Magnetic moments of Fe2Al3Si (Fd-3m)

The starting structure is Materials Project mp-1190708.

VASP relaxed the atoms and the lattice in PBE, with PBE PAW potentials (Al, Si, Fe_pv), a 520 eV cutoff, Gaussian smearing of 0.1 eV and 4×4×4 k-points along the computed cell's own vectors. The spins are collinear and spin–orbit coupling is left out, so no moment has an orbital part. An atom's moment is the part within a sphere round it, so the atoms' moments needn't add up to the cell's.

Computing times, on virtual CPUs of a shared Intel Xeon server
Method | k-points | Work | Runs | Total CPU time
PBE (VASP) | 4×4×4 | 1 cell of 24 atoms, relaxed | 4 | 59 min
A total includes any relaxation, mostly from another method's geometry, and further runs for band edges, spin states, other properties or references, whose cells and meshes can differ.

The PBE formation energy is against the pure elements, each relaxed by the same method, and has no fitted corrections. In a test on known compounds, such values lay typically 0.05 eV per atom from measured enthalpies, and over 0.18 in one case of ten. It doesn't show whether the crystal is stable against other compounds.

The crystal is cubic (Fd-3m). Its 24-atom cell in POSCAR format:
Fe2Al3Si
1.0
0 5.3742 5.3742
5.3742 0 5.3742
5.3742 5.3742 0
Al Si Fe
12 4 8
Direct
0.7989 0.7989 0.2011
0.2011 0.2011 0.7989
0.7989 0.2011 0.7989
0.2011 0.7989 0.2011
0.2011 0.7989 0.7989
0.7989 0.2011 0.2011
0.4511 0.4511 0.0489
0.0489 0.0489 0.4511
0.4511 0.0489 0.4511
0.0489 0.4511 0.0489
0.0489 0.4511 0.4511
0.4511 0.0489 0.0489
0.125 0.625 0.625
0.625 0.125 0.625
0.625 0.625 0.125
0.625 0.625 0.625
0.7695 0.4102 0.4102
0.4102 0.7695 0.4102
0.4102 0.4102 0.7695
0.4102 0.4102 0.4102
0.4805 0.8398 0.8398
0.8398 0.4805 0.8398
0.8398 0.8398 0.4805
0.8398 0.8398 0.8398

Spin moments in μB, in the same order of atoms:
PBE: 0.00 0.00 0.00 0.00 0.00 0.00 0.00 0.00 0.00 0.00 0.00 0.00 0.00 0.00 0.00 0.00 0.00 0.00 0.00 0.00 0.00 0.00 0.00 0.00

Property | Method and value
Net spin moment of the 24-atom cell | PBE gives 0.00 μB
Formation energy | PBE gives −0.401 eV/atom
Volume | PBE gives 12.94 Å³ per atom

In PBE the state given has no atom with a moment of 0.1 μB or more, and no gap or one of under 0.1 eV. Its spins started with sizes of 3 μB on Fe. The crystal was first relaxed from a start with parallel spins, and two other patterns of signs were then tried at that geometry. Both ended with much the same moments as the first. An order that wasn't tried may lie lower. The relaxation kept the symmetry of the atoms and their starting spins. Any distortions of under 0.02 Å were then averaged out.

The measured lattice constant a is 10.806 Å (Marker et al., 2011), while PBE gives 10.748 Å.